Crystal record: Zn2Si2C3 (R3m)

Zn2Si2C3 was built from Zn2Ge2C3 (R3m; itself made from Al4C3 by substitution) by replacing Ge by Si.

How was it computed?
The geometry is from PBEsol (VASP, 520 eV cutoff) under symmetry constraints. Values from the machine-learned potential SevenNet-l3i5 follow a separate relaxation.

Computing times, on virtual CPUs of a shared server
Method | k-points | One run
PBEsol (VASP) | 12×12×12 | 2.6 min on 4 CPUs
SevenNet-l3i5 | n/a | under 1 s on 1 CPU
One run is the wall time to compute the 7-atom cell from scratch, at fixed geometry with those k-points, plus any analysis of its bands, orbitals and charges, which differs between methods.

A machine-learned potential finds that this structure, once disturbed, distorts and gains at least 99 meV per atom. The density of states is a broadened average over interpolated bands, and can be 20% or more from the value at the Fermi level itself. The formation energy's elemental references include diamond-cubic C.

What does the calculation predict?
Property | Method and value
Formation energy (eV/atom) | PBEsol gives 0.439, SevenNet-l3i5 gives 0.377
Volume per atom (Å³) | PBEsol gives 11.12, SevenNet-l3i5 gives 11.27
Density of states at E_F (states/eV per atom) | PBEsol gives 0.17

It has no band gap in PBEsol.

What is known of its stability?
At 0 K, SevenNet-l3i5 finds it unstable against strain. In PBEsol it is unstable against its elements.

Where are the atoms?
data_Zn2Si2C3
_symmetry_space_group_name_H-M 'R3m'
_symmetry_Int_Tables_number 160
_cell_length_a 3.245
_cell_length_b 3.245
_cell_length_c 25.621
_cell_angle_alpha 90
_cell_angle_beta 90
_cell_angle_gamma 120
loop_
_atom_site_label
_atom_site_fract_x
_atom_site_fract_y
_atom_site_fract_z
C1 0 0 0.7758
C2 0 0 0.2068
C3 0 0 0.0098
Zn1 0 0 0.2857
Zn2 0 0 0.8819
Si1 0 0 0.7026
Si2 0 0 0.1344